Crystal record: Sn4S5Te3 (R3m)

Sn4S5Te3 was modelled from Sn4S5Se3 (R3m; itself made from SnS2 by substitution) by replacing Se by Te.

How was it computed?
The DFT code relaxed the cell in PBE, with the DFT code's soft PAW datasets, plane waves to 420 eV, Gaussian smearing of 0.1 eV. A copy was also relaxed with the machine-learned potential MACE-MPA-0 and r2SCAN.

Computing times, on virtual CPUs of a shared Intel Xeon (Granite Rapids) server
Method | k-points | One run
PBE | 6×6×6 | 4.1 min on 1 CPU
r2SCAN | 6×6×6 | 2.2 min on 2 CPUs
HSE06 | 3×3×3 | 4.3 min on 2 CPUs
MACE-MPA-0 | n/a | under 1 s on 1 CPU
One run is the wall time to compute the 12-atom cell from scratch, at fixed geometry with those k-points, plus any analysis of its bands, orbitals and charges, which differs between methods.

The density of states is a broadened average over interpolated bands, and can be 20% or more from the value at the Fermi level itself. The formation energy's elemental references include the S8 molecule.

Where are the atoms?
The crystal is trigonal, R3m (No. 160, hexagonal axes), with a = 7.755 Å, c = 19.667 Å. Its sites are S 3a (0, 0, 0.6154), 3a (0, 0, 0.1386), 9b (0.3131, 0.1566, 0.2901); Te 9b (0.5163, 0.0326, 0.1230); Sn 3a (0, 0, 0.3686), 9b (0.1616, 0.3233, 0.2126).

What is known of its stability?
At 0 K, PBE finds no imaginary vibration at the zone centre.

What does the calculation predict?
Property | PBE | MACE-MPA-0 | r2SCAN
Formation energy (eV/atom) | −0.242 | −0.256 | n/a
Volume per atom (Å³) | 28.46 | 27.94 | 27.86
Bulk modulus (GPa) | 30 | 28 | 37
Density of states within 0.4 eV of E_F (states/eV per atom) | 0.26 | n/a | 0.16
Shear modulus (GPa) | 10 | 15 | 18
Debye temperature from elasticity (K) | 157 | 191 | 207

It has no band gap in PBE, and the states at the Fermi level are mainly Te p and S p.